Computed properties of Rh2Pt3Cu2 (R3m)

This crystal was built from Co2Pt3Cu2 (R3m; itself made from Cu by substitution) by replacing Co by Rh.

We optimised the atoms and lattice with plane-wave PBEsol in Quantum ESPRESSO, keeping the symmetry. For comparison we relaxed it with the machine-learned potential PET-OMat-S.

Computing times, on virtual CPUs of a shared AMD EPYC server
Method | k-points | One run
PBEsol (Quantum ESPRESSO) | 16×16×16 | 32 min on 16 CPUs
PET-OMat-S | n/a | under 1 s on 1 CPU
One run is the wall time to compute the 7-atom cell from scratch, at fixed geometry with those k-points, plus any analysis of its bands, orbitals and charges, which differs between methods.

The density of states is a broadened average over interpolated bands, and can be 20% or more from the value at the Fermi level itself.

Formation energy (eV/atom): PBEsol gives 0.003, PET-OMat-S gives −0.009
Volume per atom (Å³): PBEsol gives 13.68, PET-OMat-S gives 14.25
Bulk modulus (GPa): PET-OMat-S gives 206
Density of states at E_F (states/eV per atom): PBEsol gives 1.27

It has no band gap in PBEsol, and the states at the Fermi level are mainly Pt d and Rh d.

At 0 K, PET-OMat-S finds no imaginary vibration at the zone centre.

The crystal is trigonal, R3m (No. 160, hexagonal axes), with a = 2.700 Å, c = 45.479 Å. Its sites are Rh 3a (0, 0, 0.8533), 3a (0, 0, 0.2846); Cu 3a (0, 0, 0.4321), 3a (0, 0, 0.1412); Pt 3a (0, 0, 0.0005), 3a (0, 0, 0.7191), 3a (0, 0, 0.5691).